Relaxed structures: HfZrTi2O8

The amount of Pd in HfZrTi2O8 was varied, by putting it in place of one Ti atom (6-fold site) in cells of 36 and 24 atoms. In each cell the atoms and the lattice relaxed.

HfZrTi2O8 (Cm), relaxed in r2SCAN (VASP):
{"group": "Cm", "cell": {"a": 12.678, "b": 3.862, "c": 6.795, "beta": 106.71}, "sites": [["Hf", "2a", 0.4006, 0.5, 0.2928], ["O", "2a", 0.0664, 0, 0.375], ["O", "2a", 0.1322, 0.5, 0.7122], ["O", "2a", 0.1373, 0, 0.0029], ["O", "2a", 0.2334, 0.5, 0.3432], ["O", "2a", 0.2539, 0, 0.649], ["O", "2a", 0.3531, 0, 0.2999], ["O", "2a", 0.3771, 0.5, 0.9979], ["O", "2a", 0.4495, 0.5, 0.6286], ["Ti", "2a", 0.1021, 0, 0.7127], ["Ti", "2a", 0.1906, 0, 0.2756], ["Zr", "2a", 0.3038, 0.5, 0.7101]]}

HfZrTi2O8 (Cm), relaxed in PBEsol (VASP):
{"group": "Cm", "cell": {"a": 12.645, "b": 3.855, "c": 6.768, "beta": 106.69}, "sites": [["Hf", "2a", 0.4003, 0.5, 0.2933], ["O", "2a", 0.0666, 0, 0.3754], ["O", "2a", 0.1323, 0.5, 0.7126], ["O", "2a", 0.1376, 0, 0.0029], ["O", "2a", 0.2334, 0.5, 0.3437], ["O", "2a", 0.2536, 0, 0.6477], ["O", "2a", 0.3529, 0, 0.3003], ["O", "2a", 0.3773, 0.5, 0.9973], ["O", "2a", 0.4496, 0.5, 0.6294], ["Ti", "2a", 0.1023, 0, 0.7123], ["Ti", "2a", 0.1908, 0, 0.2761], ["Zr", "2a", 0.3032, 0.5, 0.7089]]}

Pd substituting for Ti (6-fold site) in HfZrTi2O8 (Cm), 16.7% Pd, relaxed in r2SCAN (VASP):
36
Lattice="-1.9739 -3.8873 6.4839 4.3785 1.945 6.5008 -6.3502 5.8299 -0.0161" pbc="T T T"
O -2.467 1.952 1.96
O -4.072 3.894 2.231
O 0.116 0.005 2.498
O -1.937 -0.005 4.089
O -1.897 3.9 4.088
O -4.423 1.928 4.185
O -4.348 5.835 4.321
Pd -0.009 0 4.499
O -6.077 3.825 4.533
Zr -3.889 -0.001 4.608
Ti -6.474 1.92 4.569
O 0.286 2.001 4.568
Zr -3.902 3.845 4.608
Ti -0.118 3.91 4.606
Zr 2.458 1.988 4.662
O -3.579 0.022 6.483
O -0.21 -0.008 6.495
O -6.587 1.934 6.496
O 2.879 2.017 6.526
O -3.536 3.788 6.476
O -0.226 3.908 6.511
Ti -0.096 -0.006 8.225
Ti -6.39 1.947 8.242
Ti -0.097 3.893 8.28
Hf -3.819 -0.009 8.398
O 1.932 -0.002 8.405
O -4.444 1.938 8.448
Hf 2.494 1.948 8.434
Hf -3.832 3.892 8.384
O 0.316 -1.952 8.716
O 0.328 1.947 8.697
O -1.878 0.025 8.909
O -1.884 3.861 8.913
O -3.875 3.875 10.56
O -0.038 0.012 10.719
O -1.724 1.949 11.092

Pd substituting for Ti (6-fold site) in HfZrTi2O8 (Cm), 16.7% Pd, relaxed in PBEsol (VASP):
36
Lattice="-1.9682 -3.8781 6.4571 4.3681 1.9404 6.4747 -6.3339 5.816 -0.0168" pbc="T T T"
O -2.466 1.948 1.957
O -4.064 3.885 2.224
O 0.118 0.005 2.496
O -1.93 -0.004 4.082
O -1.891 3.892 4.076
O -4.414 1.924 4.163
O -4.341 5.822 4.313
Pd -0.007 0 4.486
Ti -6.452 1.918 4.549
O 0.285 1.995 4.549
O -6.064 3.817 4.514
Zr -3.883 -0.002 4.578
Zr 2.452 1.985 4.637
Zr -3.893 3.835 4.581
Ti -0.113 3.898 4.581
O -3.519 3.768 6.445
O -3.567 0.018 6.45
O -0.202 -0.009 6.468
O -6.57 1.93 6.47
O 2.883 2.025 6.497
O -0.221 3.899 6.482
Ti -0.094 -0.006 8.194
Ti -6.376 1.943 8.211
Ti -0.096 3.885 8.247
Hf -3.814 -0.008 8.365
O 1.927 -0.002 8.367
O -4.437 1.933 8.418
Hf 2.485 1.944 8.403
Hf -3.826 3.882 8.352
O 0.315 -1.947 8.683
O 0.328 1.942 8.663
O -1.872 0.026 8.871
O -1.877 3.852 8.876
O -3.862 3.863 10.521
O -0.038 0.011 10.658
O -1.717 1.943 11.048

Pd substituting for Ti (6-fold site) in HfZrTi2O8 (Cm), 25% Pd, relaxed in r2SCAN (VASP):
24
Lattice="-6.3583 1.9474 -0.0156 0.0031 7.7997 0.0008 1.9748 -3.8998 -6.4749" pbc="T T T"
O -2.639 -1.946 -6.463
O 0.389 -0.086 -6.469
O -2.614 1.945 -6.473
O 0.456 3.967 -6.446
Ti -2.507 1.939 -4.743
Ti -2.445 5.86 -4.722
Hf 0.108 0.007 -4.565
O -0.481 1.946 -4.559
O -0.501 -1.95 -4.509
Hf 0.088 3.889 -4.537
O -2.098 -0.008 -4.261
O -2.079 3.905 -4.267
O -4.301 1.953 -4.07
O -4.27 5.846 -3.999
O 0.06 -0.001 -2.395
O 0.033 3.901 -2.386
O -2.446 1.944 -2.281
O -2.387 5.852 -2.167
O -4.124 3.845 -1.951
Pd -4.394 5.848 -1.998
Ti -4.512 1.962 -1.933
Zr -1.913 3.866 -1.861
O -4.104 7.849 -1.933
Zr -1.935 0.032 -1.837

Pd substituting for Ti (6-fold site) in HfZrTi2O8 (Cm), 25% Pd, relaxed in PBEsol (VASP):
24
Lattice="-6.3428 1.9422 -0.0154 0.0035 7.78 0.0008 1.97 -3.8898 -6.4465" pbc="T T T"
O -2.631 -1.941 -6.434
O 0.395 -0.088 -6.446
O -2.6 1.94 -6.447
O 0.466 3.957 -6.422
Ti -2.5 1.934 -4.72
Ti -2.441 5.846 -4.697
O -0.505 -1.945 -4.486
Hf 0.103 0.007 -4.542
O -0.483 1.941 -4.538
Hf 0.084 3.879 -4.515
O -2.095 -0.007 -4.24
O -2.074 3.894 -4.246
O -4.289 1.949 -4.055
O -4.258 5.831 -3.976
O 0.061 -0.003 -2.379
O 0.036 3.892 -2.365
O -2.443 1.939 -2.282
O -2.384 5.837 -2.157
Pd -4.381 5.834 -1.985
Ti -4.497 1.959 -1.927
O -4.117 3.836 -1.943
Zr -1.91 3.855 -1.863
O -4.095 7.828 -1.925
Zr -1.934 0.033 -1.837
